Crystal record: Ni6PtGe4 (P3m1)

The starting structure is that of Ni7Ge4 (P-6m2), with 1/7 of the Ni replaced by Pt in one ordered arrangement.

Method
The geometry is from r2SCAN (VASP, 500 eV cutoff) under symmetry constraints. Values from PBEsol (VASP) and the machine-learned potential PET-OMat-S follow a separate relaxation.

Computing times, on virtual CPUs of a shared Intel Xeon server
Method | k-points | One run
r2SCAN (VASP) | 9×9×3 | not given
r2SCAN (GPAW) | 9×9×3 | 5.1 min on 6 CPUs
PBEsol (VASP) | 9×9×3 | not given
SCAN+rVV10 (VASP) | 9×9×3 | not given
LAK (VASP) | 9×9×3 | not given
PET-OMat-S | n/a | under 1 s on 1 CPU
One run is the wall time to compute the 11-atom cell from scratch, at fixed geometry with those k-points, plus any analysis of its bands, orbitals and charges, which differs between methods.

The properties listed below are for a state with no moment on Ni. The density of states is a broadened average over interpolated bands, and can be 20% or more from the value at the Fermi level itself. The k-mesh alone can make changes of about 3% in the density of states, so its trend here is hardly resolved.

Structure
The crystal is trigonal (P3m1). Its primitive cell in extended XYZ format, in Å:
11
Lattice="1.9654 0 3.4041 1.9654 0 -3.4041 0 10.7745 0" pbc="T T T"
Ni 0 4.129 0
Ni 0 9.33 0
Ni 0 0.929 0
Ni 0 6.79 0
Ni 1.965 5.476 1.135
Ni 1.965 8.136 -1.135
Ge 1.965 3.118 1.135
Ge 1.965 8.136 1.135
Ge 1.965 10.592 -1.135
Ge 1.965 5.678 -1.135
Pt 1.965 2.332 -1.135

Stability
At 0 K, PET-OMat-S finds no imaginary vibration in a supercell of 44 atoms.

Properties
Formation energy (eV/atom): r2SCAN gives −0.206, PBEsol gives −0.275, PET-OMat-S gives −0.231
Volume per atom (Å³): r2SCAN gives 13.11, PBEsol gives 12.91, PET-OMat-S gives 13.45
Bulk modulus (GPa): PET-OMat-S gives 153
Density of states within 0.4 eV of E_F (states/eV per atom): r2SCAN gives 0.56, PBEsol gives 0.58

It has no band gap in r2SCAN, and the states at the Fermi level are mainly Ni d.